Relaxed structures: Ta2NbN3

In Ta2NbN3, every N atom was replaced by C or P. Each began in the structure of Ta2NbN3, and the atoms and the lattice relaxed within its symmetry.

Ta2NbC3 (Pmc21), held on the lattice of Ta2NbN3, relaxed in PBE (VASP):
{"group": "Pmc2_1", "cell": {"a": 2.923, "b": 9.062, "c": 5.235}, "sites": [["C", "2a", 0, 0.0229, 0.2545], ["C", "2a", 0, 0.2641, 0.6048], ["C", "2a", 0, 0.4361, 0.1436], ["Nb", "2b", 0.5, 0.4189, 0.4592], ["Ta", "2a", 0, 0.2191, 0.0109], ["Ta", "2b", 0.5, 0.0916, 0.527]]}
